Relaxed structures: Au2GaTe3

In Au2GaTe3, one Te atom in 18 (site 3 of 3) was replaced by Br or I. All runs used one cell of 36 atoms, in which the atoms and the lattice relaxed.

Br substituting for Te (site 3 of 3) in Au2GaTe3 (Cc), 1 in 18, relaxed in r2SCAN:
36
Lattice="1.3381 -6.6605 7.1321 1.3193 6.6774 7.1512 -10.141 0.0248 7.134" pbc="T T T"
Au -1.208 -1.108 3.518
Te -2.419 1.116 4.466
Au -2.412 -3.397 7.118
Ga -6.192 -1.108 7.241
Au -2.55 1.144 7.159
Te 0.148 -3.292 8.009
Te -3.679 -1.151 8.004
Te -3.662 3.408 8.028
Te 0.135 5.559 7.998
Te -7.52 1.041 8.116
Te 0.066 1.016 8.123
Au -0.405 -3.187 10.605
Au -7.453 -3.221 10.731
Au -3.865 -1.089 10.68
Au -3.65 3.398 10.708
Ga -3.591 -5.542 10.799
Ga -7.425 1.081 10.808
Ga 0.169 1.144 10.796
Br -8.597 3.039 11.465
Te -4.897 -3.37 11.62
Te -4.93 1.184 11.598
Te -1.095 3.334 11.58
Te -8.772 -1.047 11.687
Te -1.229 -0.935 11.709
Te -4.903 5.619 11.704
Au -8.746 -5.504 14.306
Au -4.883 -3.422 14.319
Au -5.019 1.048 14.286
Ga -8.7 -1.092 14.378
Ga -1.058 -1.058 14.38
Au -8.712 3.281 14.832
Te -6.19 -1.182 15.163
Te -6.092 3.365 15.184
Te -2.392 1.094 15.258
Au -5.958 -0.622 17.739
Te -7.476 1.261 18.77

Br substituting for Te (site 3 of 3) in Au2GaTe3 (Cc), 1 in 18, relaxed in PBEsol:
36
Lattice="1.3174 -6.5971 7.0872 1.302 6.612 7.1038 -10.0729 0.0207 7.1023" pbc="T T T"
Au -1.2 -1.1 3.493
Te -2.403 1.094 4.448
Au -2.409 -3.359 7.084
Au -2.517 1.126 7.116
Ga -6.159 -1.103 7.218
Te 0.138 5.49 7.946
Te 0.126 -3.29 7.96
Te -3.649 -1.139 7.979
Te -3.659 3.352 7.993
Te 0.047 1.008 8.056
Te -7.486 1.053 8.072
Au -0.325 -3.183 10.555
Au -3.776 -1.06 10.642
Ga -3.597 -5.472 10.743
Au -7.422 -3.191 10.67
Ga 0.158 1.145 10.725
Au -3.649 3.384 10.654
Ga -7.391 1.095 10.76
Br -8.566 3.073 11.446
Te -4.893 1.179 11.543
Te -1.116 3.317 11.521
Te -4.892 -3.299 11.555
Te -8.737 -1.043 11.608
Te -1.214 -0.956 11.624
Te -4.899 5.56 11.64
Au -8.695 -5.471 14.219
Au -4.872 -3.387 14.229
Au -4.972 1.041 14.209
Ga -8.659 -1.101 14.291
Ga -1.075 -1.06 14.296
Au -8.673 3.229 14.631
Te -6.153 -1.17 15.075
Te -6.086 3.311 15.102
Te -2.403 1.096 15.156
Au -5.985 -0.716 17.658
Te -7.418 1.235 18.658

I substituting for Te (site 3 of 3) in Au2GaTe3 (Cc), 1 in 18, relaxed in r2SCAN:
36
Lattice="1.3375 -6.6627 7.1471 1.3172 6.6723 7.1597 -10.1417 0.0224 7.1479" pbc="T T T"
Au -1.217 -1.108 3.543
Te -2.435 1.116 4.476
Au -2.423 -3.405 7.129
Au -2.535 1.137 7.171
Ga -6.189 -1.115 7.251
Te 0.14 -3.297 8.014
Te -3.676 -1.154 8.019
Te -3.662 3.4 8.038
Te 0.132 5.555 8.03
Te -7.522 1.041 8.12
Te 0.071 1.012 8.146
Au -0.348 -3.202 10.629
Au -3.836 -1.105 10.696
Au -3.655 3.408 10.718
Ga -3.604 -5.548 10.819
Au -7.448 -3.23 10.763
Ga -7.39 1.026 10.804
Ga 0.177 1.136 10.822
Te -4.893 -3.373 11.646
Te -4.906 1.173 11.611
I -8.672 3.188 11.566
Te -1.1 3.322 11.6
Te -8.778 -1.059 11.712
Te -1.213 -0.954 11.731
Te -4.918 5.613 11.721
Au -8.762 -5.514 14.323
Au -4.89 -3.414 14.348
Au -5.021 1.079 14.296
Ga -8.7 -1.1 14.409
Ga -1.058 -1.068 14.408
Au -8.724 3.276 14.771
Te -6.182 -1.163 15.173
Te -6.105 3.368 15.225
Te -2.399 1.083 15.285
Au -6.02 -0.734 17.789
Te -7.462 1.236 18.794

I substituting for Te (site 3 of 3) in Au2GaTe3 (Cc), 1 in 18, relaxed in PBEsol:
36
Lattice="1.3102 -6.5931 7.1026 1.2966 6.6032 7.1145 -10.0638 0.0168 7.1225" pbc="T T T"
Au -1.224 -1.095 3.518
Te -2.415 1.107 4.46
Au -2.418 -3.358 7.109
Au -2.495 1.117 7.129
Ga -6.152 -1.108 7.223
Te 0.115 -3.289 7.983
Te -3.645 -1.135 8.003
Te -3.656 3.34 8.008
Te 0.133 5.476 7.981
Te 0.057 1.019 8.083
Te -7.485 1.053 8.073
Au -0.162 -3.193 10.617
Au -7.423 -3.198 10.699
Au -3.748 -1.066 10.666
Ga -7.337 0.999 10.745
Au -3.655 3.404 10.669
Ga -3.613 -5.463 10.766
Ga 0.16 1.138 10.76
I -8.657 3.207 11.54
Te -4.893 -3.291 11.585
Te -8.751 -1.062 11.649
Te -1.193 -0.987 11.646
Te -4.865 1.178 11.573
Te -1.126 3.306 11.555
Te -4.924 5.561 11.656
Au -8.718 -5.476 14.239
Au -4.977 1.076 14.238
Au -4.879 -3.37 14.259
Ga -8.654 -1.105 14.34
Ga -1.08 -1.068 14.325
Au -8.685 3.226 14.489
Te -6.144 -1.148 15.106
Te -6.114 3.32 15.144
Te -2.412 1.087 15.19
Au -6.092 -0.883 17.739
Te -7.4 1.202 18.688
